Magnetic moments of GdTeO3F (P-1)

The starting structure is that of ScSeO3F (P-1), with Sc replaced by Gd, and Se replaced by Te.

Method
VASP relaxed the atoms and the lattice in PBE+U, with PBE PAW potentials (O, F, Te, Gd), a 520 eV cutoff, Gaussian smearing of 0.05 eV, U = 6 eV on Gd f and 5×4×3 k-points along the computed cell's own vectors. The spins are collinear and spin–orbit coupling is left out, so no moment has an orbital part. An atom's moment is the part within a sphere round it, so the atoms' moments needn't add up to the cell's. In a test, a search of spin orders like the one below ended with antiparallel spins for three in four known antiferromagnets, and with parallel ones for seven in eight ferromagnets.

Computing times, on virtual CPUs of a shared Intel Xeon server
Method | k-points | Work | Runs | Total CPU time
PBE+U (VASP) | 5×4×3 | 1 cell of 12 atoms, relaxed | 7 | 18 h
A total includes any relaxation, mostly from another method's geometry, and further runs for band edges, spin states, other properties or references, whose cells and meshes can differ.

The PBE+U formation energy is against the pure elements, each relaxed by the same method. It includes the fitted corrections of Wang et al. (2021) that the Materials Project uses: −0.687 eV for each O and −0.462 eV for each F. In a test on known compounds, such values lay typically 0.05 eV per atom from measured enthalpies, and over 0.18 in one case of ten. It doesn't show whether the crystal is stable against other compounds.

Results
Property | Method and value
Net spin moment of the 12-atom cell | PBE+U gives 14.00 μB
Formation energy | PBE+U gives −2.878 eV/atom
Volume | PBE+U gives 18.45 Å³ per atom

In PBE+U the state given has parallel spins, and a gap at the computed k-points. Its spins started with sizes of 7 μB on Gd. The crystal was first relaxed from a start with parallel spins, and two other patterns of signs were then tried at that geometry. The first state is the one given. The nearest other had antiparallel spins that cancel, and lay within 1 meV per atom of Gd of it, above or below. So small a difference leaves the true order open. The relaxation kept the symmetry of the atoms and their starting spins. Any distortions of under 0.02 Å were then averaged out.

Structure
The crystal is triclinic (P-1). Its 12-atom cell in extended XYZ format, in Å:
12
Lattice="4.525 -0.0758 0.019 -0.768 6.8115 -0.0012 -0.5759 -0.3278 7.1946" pbc="T T T"
O 1.533 6.332 5.53
O 1.648 0.076 1.682
O 2.223 4.53 0.576
O 0.958 1.878 6.636
O 1.567 4.455 3.127
O 1.614 1.953 4.085
F -0.718 4.214 5.343
F 3.899 2.194 1.87
Te 2.354 5.781 2.003
Te 0.827 0.627 5.209
Gd 1.546 3.99 5.45
Gd 1.635 2.418 1.762

Spin moments in μB, in the same order of atoms:
PBE+U: −0.01 −0.01 −0.01 −0.01 −0.01 −0.01 −0.01 −0.01 0.00 0.00 6.84 6.84